Computed properties of AlPb3 (R-3m)

The starting structure is that of Pb (Fm-3m), with 1/4 of the Pb replaced by Al in one ordered arrangement.

Quantum ESPRESSO relaxed the cell in PBEsol, with PseudoDojo 0.4.1 norm-conserving PBEsol pseudopotentials, cutoffs of 70 Ry for the orbitals and 280 Ry for the density, and Gaussian smearing of 0.1 eV. A copy was also relaxed with the machine-learned potential PET-OMAD-S.

Computing times, on virtual CPUs of a shared server
Method | k-points | One run
PBEsol (Quantum ESPRESSO) | 12×12×12 | 2.8 min on 8 CPUs
r2SCAN+rVV10 (VASP) | 12×12×12 | not given
PET-OMAD-S | n/a | under 1 s on 1 CPU
One run is the wall time to compute the 4-atom cell from scratch, at fixed geometry with those k-points, plus any analysis of its bands, orbitals and charges, which differs between methods.

A machine-learned potential finds that this structure, once disturbed, distorts and gains at least 50 meV per atom. The density of states is a broadened average over interpolated bands, and can be 20% or more from the value at the Fermi level itself. The Fermi velocity is from interpolated bands, which at times puts it 10 to 20% too low.

Property | PBEsol | PET-OMAD-S
Formation energy (eV/atom) | 0.135 | 0.137
Volume per atom (Å³) | 27.33 | 27.25
Bulk modulus (GPa) | n/a | 44
Density of states at E_F (states/eV per atom) | 0.53 | n/a
Mean Fermi velocity (10⁵ m/s) | 10.7 | n/a

It has no band gap in PBEsol, and the states at the Fermi level are mainly Pb p.

At 0 K, PET-OMAD-S finds it unstable, with imaginary vibration in a supercell of 64 atoms (down to 102i cm⁻¹). In PBEsol it is unstable against its elements.

The crystal is trigonal (R-3m). Its primitive cell in extended XYZ format, in Å:
4
Lattice="1.711 2.9635 0 -1.711 2.9635 0 0 -1.9757 10.779" pbc="T T T"
Al 0 0 0
Pb 0 0 8.349
Pb 0 1.976 5.389
Pb 0 3.951 2.43